Orthorhombic LaPdGaAl2 from first principles

The starting structure is a calculated one from the Alexandria database (agm005004452).

Structure relaxed by r2SCAN in our DFT code. Relaxed separately: PBEsol (our DFT code).

Computing times, on virtual CPUs of a shared AMD EPYC server
Method | k-points | One run
r2SCAN (our DFT code) | 9×9×9 | 67 s on 1 CPU
PBEsol (our DFT code) | 9×9×9 | 35 s on 1 CPU
MS2 (VASP) | 9×9×9 | not given
mBEEF (VASP) | 9×9×9 | not given
HSE06 (our DFT code) | 7×7×7 | 68 s on 4 CPUs
One run is the wall time to compute the 5-atom cell from scratch, at fixed geometry with those k-points, plus any analysis of its bands, orbitals and charges, which differs between methods.

The plasma energy is the unscreened one, from the bands' slopes on the Fermi surface, which was sampled on a fine grid of its own, and not on the k-mesh. It is not the plasmon's energy, which is shifted by transitions between bands. Among metals that have been measured, Drude fits to optical data mostly come within 10% of such values for simple and noble metals. They are up to about 40% lower for transition metals and their compounds, and lower still for strongly correlated ones. The mean over directions is a root mean square. The resistivity is only the part that phonons cause in a perfect, ordered crystal, by the Boltzmann equation with harmonic phonons and no thermal expansion. In tests, half of 74 compounds measured 1.1 to 2 times r2SCAN's value, or 1.2 to 2.1 times PBEsol's, in part from their defects. A quarter measured more, carbides often several times as much, and a few about a third less than was computed. The mean over directions is the inverse of the mean conductivity, and is near a polycrystal's value.

Orthorhombic, Imm2 (No. 44), with a = 4.327 Å, b = 4.408 Å, c = 10.635 Å
Al 2a (0, 0, 0.4065), 2b (0, 1/2, 0.2546)
Ga 2b (1/2, 0, 0.2569)
Pd 2a (0, 0, 0.6387)
La 2a (0, 0, 0.0012)

At 0 K, r2SCAN finds no imaginary vibration in a supercell of 135 atoms.

Method | Formation energy (eV/atom) | Volume per atom (Å³) | Resistivity from phonons at 300 K (mean over directions), in μΩ cm | Drude plasma energy (mean over directions), in eV
r2SCAN | −0.751 | 20.28 | 25.0 | 4.64
PBEsol | −0.707 | 19.85 | 26.8 | 4.44

It has no band gap in r2SCAN. It has none in HSE06 either.